Relaxed structures: BaSr2Ti3O9

One point defect at a time was put into BaSr2Ti3O9: Ti vacancy (site 1 of 2); Sr vacancy; O interstitial. The perfect cell has 30 atoms. Its lattice was held, and the atoms relaxed.

BaSr2Ti3O9 (P4/mmm), relaxed in r2SCAN (VASP):
{"group": "P4/mmm", "cell": {"a": 3.942, "c": 11.825}, "sites": [["Ba", "1b", 0, 0, 0.5], ["O", "1d", 0.5, 0.5, 0.5], ["O", "2f", 0, 0.5, 0], ["O", "2h", 0.5, 0.5, 0.1648], ["O", "4i", 0, 0.5, 0.3269], ["Sr", "2g", 0, 0, 0.1645], ["Ti", "1c", 0.5, 0.5, 0], ["Ti", "2h", 0.5, 0.5, 0.329]]}

A neutral Ti vacancy (site 1 of 2) in BaSr2Ti3O9 (P4/mmm), 30-atom cell, spin-polarized, relaxed in r2SCAN (VASP) (doubtful: the cell's symmetry or starting geometry may have kept it from a lower structure):
{"group": "I4/mmm", "cell": {"a": 5.575, "c": 23.65}, "sites": [["Ba", "4d", 0, 0.5, 0.25], ["O", "4e", 0, 0, 0.0848], ["O", "4e", 0, 0, 0.2522], ["O", "4e", 0, 0, 0.4171], ["O", "8h", 0.24, 0.24, 0.5], ["O", "16m", 0.2493, 0.2493, 0.3365], ["Sr", "8g", 0, 0.5, 0.0781], ["Ti", "2b", 0, 0, 0.5], ["Ti", "4e", 0, 0, 0.1604], ["Ti", "4e", 0, 0, 0.3339]]}

A neutral Ti vacancy (site 1 of 2) in BaSr2Ti3O9 (P4/mmm), 30-atom cell, spin-polarized, relaxed in PBEsol (VASP) (doubtful: the cell's symmetry or starting geometry may have kept it from a lower structure):
{"group": "I4/mmm", "cell": {"a": 5.546, "c": 23.526}, "sites": [["Ba", "4d", 0, 0.5, 0.25], ["O", "4e", 0, 0, 0.0846], ["O", "4e", 0, 0, 0.2517], ["O", "4e", 0, 0, 0.4169], ["O", "8h", 0.2408, 0.2408, 0.5], ["O", "16m", 0.2492, 0.2492, 0.3361], ["Sr", "8g", 0, 0.5, 0.0775], ["Ti", "2b", 0, 0, 0.5], ["Ti", "4e", 0, 0, 0.1604], ["Ti", "4e", 0, 0, 0.3338]]}

A neutral Sr vacancy in BaSr2Ti3O9 (P4/mmm), 30-atom cell, spin-polarized, relaxed in r2SCAN (VASP) (doubtful: the cell's symmetry or starting geometry may have kept it from a lower structure):
{"group": "I4mm", "cell": {"a": 5.575, "c": 23.65}, "sites": [["Ba", "2a", 0, 0, 0.2533], ["Ba", "2a", 0, 0, 0.7497], ["O", "4b", 0, 0.5, 0.0816], ["O", "4b", 0, 0.5, 0.2472], ["O", "4b", 0, 0.5, 0.418], ["O", "8c", 0.2441, 0.2441, 0.8344], ["O", "8c", 0.2445, 0.2445, 0.0023], ["O", "8c", 0.2498, 0.2498, 0.162], ["Sr", "2a", 0, 0, 0.0838], ["Sr", "2a", 0, 0, 0.5797], ["Sr", "2a", 0, 0, 0.9183], ["Ti", "4b", 0, 0.5, 0.166], ["Ti", "4b", 0, 0.5, 0.3397], ["Ti", "4b", 0, 0.5, 0.499]]}

A neutral Sr vacancy in BaSr2Ti3O9 (P4/mmm), 30-atom cell, spin-polarized, relaxed in PBEsol (VASP) (doubtful):
{"group": "I4mm", "cell": {"a": 5.546, "c": 23.526}, "sites": [["Ba", "2a", 0, 0, 0.253], ["Ba", "2a", 0, 0, 0.7495], ["O", "4b", 0, 0.5, 0.0822], ["O", "4b", 0, 0.5, 0.2478], ["O", "4b", 0, 0.5, 0.4178], ["O", "8c", 0.2442, 0.2442, 0.8339], ["O", "8c", 0.2444, 0.2444, 0.0025], ["O", "8c", 0.2498, 0.2498, 0.1626], ["Sr", "2a", 0, 0, 0.0833], ["Sr", "2a", 0, 0, 0.5794], ["Sr", "2a", 0, 0, 0.9183], ["Ti", "4b", 0, 0.5, 0.1657], ["Ti", "4b", 0, 0.5, 0.3391], ["Ti", "4b", 0, 0.5, 0.4989]]}

A neutral O interstitial in BaSr2Ti3O9 (P4/mmm), 30-atom cell, spin-polarized, relaxed in r2SCAN (VASP) (doubtful: the cell's symmetry or starting geometry may have kept it from a lower structure):
{"group": "I4mm", "cell": {"a": 5.575, "c": 23.65}, "sites": [["Ba", "2a", 0, 0, 0.2579], ["Ba", "2a", 0, 0, 0.7511], ["O", "2a", 0, 0, 0.1568], ["O", "4b", 0, 0.5, 0.0833], ["O", "4b", 0, 0.5, 0.2545], ["O", "4b", 0, 0.5, 0.419], ["O", "8c", 0.2312, 0.2312, 0.6674], ["O", "8c", 0.248, 0.248, 0.4991], ["O", "8c", 0.2494, 0.2494, 0.8399], ["Sr", "2a", 0, 0, 0.0627], ["Sr", "2a", 0, 0, 0.4173], ["Sr", "2a", 0, 0, 0.5827], ["Sr", "2a", 0, 0, 0.9135], ["Ti", "4b", 0, 0.5, 0.1623], ["Ti", "4b", 0, 0.5, 0.3339], ["Ti", "4b", 0, 0.5, 0.4964]]}

A neutral O interstitial in BaSr2Ti3O9 (P4/mmm), 30-atom cell, spin-polarized, relaxed in PBEsol (VASP) (doubtful: the cell's symmetry or starting geometry may have kept it from a lower structure):
{"group": "I4mm", "cell": {"a": 5.546, "c": 23.526}, "sites": [["Ba", "2a", 0, 0, 0.2574], ["Ba", "2a", 0, 0, 0.7513], ["O", "2a", 0, 0, 0.1564], ["O", "4b", 0, 0.5, 0.0834], ["O", "4b", 0, 0.5, 0.2542], ["O", "4b", 0, 0.5, 0.4187], ["O", "8c", 0.2306, 0.2306, 0.6681], ["O", "8c", 0.2477, 0.2477, 0.4992], ["O", "8c", 0.2494, 0.2494, 0.8397], ["Sr", "2a", 0, 0, 0.0624], ["Sr", "2a", 0, 0, 0.417], ["Sr", "2a", 0, 0, 0.5826], ["Sr", "2a", 0, 0, 0.9132], ["Ti", "4b", 0, 0.5, 0.1625], ["Ti", "4b", 0, 0.5, 0.3336], ["Ti", "4b", 0, 0.5, 0.4963]]}
